Relaxed structures: MoGe2

Films of MoGe2 with (0001) faces were cut to different thicknesses. Each has the bulk's composition, and bare surfaces. The in-plane lattice was held at the bulk's, and all atoms relaxed.

The (0001) surface of MoGe2 (P6222), 6.7 Å film, relaxed in r2SCAN:
9
Lattice="4.8057 0 0 -2.4028 4.1618 0 0 0 17.4978" pbc="T T F"
Ge 0.068 1.451 6.402
Ge 2.335 2.71 6.402
Mo 2.403 0 6.697
Ge 3.673 0.654 8.749
Mo 1.201 2.081 8.749
Ge -1.27 3.508 8.749
Mo -1.201 2.081 10.801
Ge 1.223 0.784 11.096
Ge 1.18 3.378 11.096

The (0001) surface of MoGe2 (P6222), 6.7 Å film, relaxed in PBEsol:
9
Lattice="4.7803 0 0 -2.3902 4.1399 0 0 0 17.4978" pbc="T T F"
Ge 0.059 1.437 6.398
Ge 2.331 2.702 6.398
Mo 2.39 0 6.693
Ge 3.643 0.657 8.749
Mo 1.195 2.07 8.749
Ge -1.253 3.483 8.749
Mo -1.195 2.07 10.805
Ge 1.215 0.77 11.1
Ge 1.175 3.37 11.1

The (0001) surface of MoGe2 (P6222), 9.0 Å film, relaxed in r2SCAN:
12
Lattice="4.8057 0 0 -2.4028 4.1618 0 0 0 19.7467" pbc="T T F"
Ge 0.079 1.464 6.386
Ge 2.324 2.698 6.386
Mo 2.403 0 6.708
Ge 3.668 0.69 8.724
Ge -1.265 3.472 8.724
Mo 1.201 2.081 8.813
Mo -1.201 2.081 10.934
Ge 1.138 0.69 11.022
Ge 1.265 3.472 11.022
Mo 2.403 0 13.039
Ge -0.079 1.464 13.361
Ge 2.482 2.698 13.361

The (0001) surface of MoGe2 (P6222), 9.0 Å film, relaxed in PBEsol:
12
Lattice="4.7803 0 0 -2.3902 4.1399 0 0 0 19.7467" pbc="T T F"
Ge 0.072 1.448 6.398
Ge 2.319 2.692 6.398
Mo 2.39 0 6.711
Ge 3.642 0.689 8.729
Ge -1.252 3.451 8.729
Mo 1.195 2.07 8.816
Mo -1.195 2.07 10.931
Ge 1.138 0.689 11.017
Ge 1.252 3.451 11.017
Mo 2.39 0 13.036
Ge -0.072 1.448 13.349
Ge 2.462 2.692 13.349

The (0001) surface of MoGe2 (P6222), 11.2 Å film, relaxed in r2SCAN:
15
Lattice="4.8057 0 0 -2.4028 4.1618 0 0 0 21.9957" pbc="T T F"
Ge 0.084 1.458 6.37
Ge 2.319 2.704 6.37
Mo 2.403 0 6.718
Ge 3.681 0.719 8.715
Ge -1.278 3.443 8.715
Mo 1.201 2.081 8.817
Ge 1.19 0.687 10.998
Mo -1.201 2.081 10.998
Ge 1.213 3.475 10.998
Mo 2.403 0 13.179
Ge -0.06 1.333 13.28
Ge 2.463 2.828 13.28
Mo 1.201 2.081 15.278
Ge 3.501 0.656 15.626
Ge -1.098 3.506 15.626

The (0001) surface of MoGe2 (P6222), 11.2 Å film, relaxed in PBEsol:
15
Lattice="4.7803 0 0 -2.3902 4.1399 0 0 0 21.9957" pbc="T T F"
Ge 0.073 1.445 6.387
Ge 2.317 2.695 6.387
Mo 2.39 0 6.717
Ge 3.653 0.71 8.724
Ge -1.263 3.43 8.724
Mo 1.195 2.07 8.83
Ge 1.184 0.684 10.998
Mo -1.195 2.07 10.998
Ge 1.206 3.456 10.998
Mo 2.39 0 13.166
Ge -0.051 1.332 13.271
Ge 2.442 2.808 13.271
Mo 1.195 2.07 15.278
Ge 3.493 0.659 15.609
Ge -1.103 3.48 15.609

The (0001) surface of MoGe2 (P6222), 13.5 Å film, relaxed in r2SCAN:
18
Lattice="4.8057 0 0 -2.4028 4.1618 0 0 0 24.2446" pbc="T T F"
Ge 0.079 1.453 6.364
Ge 2.324 2.709 6.364
Mo 2.403 0 6.734
Ge 3.691 0.728 8.713
Ge -1.288 3.434 8.713
Mo 1.201 2.081 8.814
Ge 1.204 0.67 10.99
Mo -1.201 2.081 11.007
Ge 1.199 3.492 10.99
Mo 2.403 0 13.238
Ge -0.022 1.377 13.255
Ge 2.425 2.784 13.255
Mo 1.201 2.081 15.43
Ge 3.618 0.601 15.532
Ge -1.215 3.56 15.532
Mo -1.201 2.081 17.511
Ge 1.219 0.795 17.881
Ge 1.184 3.367 17.881

The (0001) surface of MoGe2 (P6222), 13.5 Å film, relaxed in PBEsol:
18
Lattice="4.7803 0 0 -2.3902 4.1399 0 0 0 24.2446" pbc="T T F"
Ge 0.076 1.442 6.381
Ge 2.314 2.697 6.381
Mo 2.39 0 6.739
Ge 3.663 0.722 8.725
Ge -1.273 3.418 8.725
Mo 1.195 2.07 8.832
Ge 1.197 0.668 10.994
Mo -1.195 2.07 11.014
Ge 1.193 3.472 10.994
Mo 2.39 0 13.231
Ge -0.02 1.371 13.25
Ge 2.41 2.769 13.25
Mo 1.195 2.07 15.412
Ge 3.596 0.606 15.52
Ge -1.206 3.533 15.52
Mo -1.195 2.07 17.505
Ge 1.211 0.787 17.864
Ge 1.179 3.352 17.864
